Relaxed structures: WMoS3Se

Sheets with different numbers of (100) layers were taken from layered WMoS3Se, stacked as in the bulk. Indices refer to the conventional cell of the ordered crystal (Cm). Each sheet stands free in vacuum, and its atoms and in-plane lattice relaxed.

WMoS3Se (Cm), relaxed in r2SCAN+D3(BJ) (VASP):
{"group": "Cm", "cell": {"a": 12.671, "b": 3.206, "c": 5.546, "beta": 98.35}, "sites": [["Mo", "2a", 0.0018, 0.5, 0.5045], ["S", "2a", 0.1232, 0.5, 0.2077], ["S", "2a", 0.1262, 0, 0.7081], ["S", "2a", 0.3787, 0.5, 0.6269], ["Se", "2a", 0.366, 0, 0.1224], ["W", "2a", 0.0021, 0, 0.9965]]}

A sheet of WMoS3Se (Cm), 1 layer, relaxed in r2SCAN+D3(BJ) (VASP):
6
Lattice="5.5465 0 0 0 3.2064 0 0 0 16.2904" pbc="T T F"
Se 0.926 1.603 6.511
S 3.7 0 6.677
W 5.525 0 8.222
Mo 2.793 1.603 8.22
S 0.922 1.603 9.746
S 3.699 0 9.779

A sheet of WMoS3Se (Cm), 2 layers, relaxed in r2SCAN+D3(BJ) (VASP):
12
Lattice="5.5457 0 0 0 3.2058 0 0 0 22.4108" pbc="T T F"
Se 0.923 1.603 6.413
S 3.698 0 6.578
W 5.521 0 8.124
Mo 2.791 1.603 8.119
S 0.922 1.603 9.644
S 3.693 0 9.681
Se 0.004 0 12.735
S 2.777 1.603 12.895
Mo 1.871 0 14.438
W 4.601 1.603 14.441
S 0 0 15.965
S 2.775 1.603 15.998
